Crystal record: TiHfCu2Ge4 (P4mm)

TiHfCu2Ge4 was derived from TiTaCu2Ge4 (P4mm) by replacing Ta by Hf.

Method
Structure relaxed by r2SCAN in our DFT code. Relaxed separately: PBEsol (our DFT code).

Computing times, on virtual CPUs of a shared AMD EPYC server
Method | k-points | One run
r2SCAN (our DFT code) | 10×10×4 | 1.7 min on 1 CPU
PBEsol (our DFT code) | 10×10×4 | 62 s on 1 CPU
r2SCAN-L (VASP) | 10×10×4 | not given
TPSS (VASP) | 10×10×4 | not given
HSE06 (our DFT code) | 8×8×3 | 61 s on 4 CPUs
One run is the wall time to compute the 8-atom cell from scratch, at fixed geometry with those k-points, plus any analysis of its bands, orbitals and charges, which differs between methods.

The resistivity is only the part that phonons cause in a perfect, ordered crystal, by the Boltzmann equation with harmonic phonons and no thermal expansion. In tests, half of 74 compounds measured 1.1 to 2 times r2SCAN's value, or 1.2 to 2.1 times PBEsol's, in part from their defects. A quarter measured more, carbides often several times as much, and a few about a third less than was computed. Spin-orbit coupling is left out, and can matter with Hf: in tests with Ta, W, Re, Ir and Pt, leaving it out put the resistivity 4 to 36% low. The mean over directions is the inverse of the mean conductivity, and is near a polycrystal's value.

Structure
data_TiHfCu2Ge4
_symmetry_space_group_name_H-M 'P4mm'
_symmetry_Int_Tables_number 99
_cell_length_a 3.724
_cell_length_b 3.724
_cell_length_c 8.939
_cell_angle_alpha 90
_cell_angle_beta 90
_cell_angle_gamma 90
loop_
_atom_site_label
_atom_site_fract_x
_atom_site_fract_y
_atom_site_fract_z
Ti1 0 0 0.9943
Cu1 0 0.5 0.7373
Ge1 0 0 0.5576
Ge2 0.5 0.5 0.917
Ge3 0 0.5 0.2221
Hf1 0.5 0.5 0.4652

Properties
Method | Formation energy (eV/atom) | Volume per atom (Å³) | Resistivity from phonons at 300 K (mean over directions), in μΩ cm | Bulk modulus (GPa)
r2SCAN | −0.376 | 15.50 | 28.4 | n/a
PBEsol | −0.447 | 15.19 | 26.5 | 132

It has no band gap in r2SCAN. It has none in HSE06 either.

Stability
At 0 K, r2SCAN finds no imaginary vibration in a supercell of 256 atoms.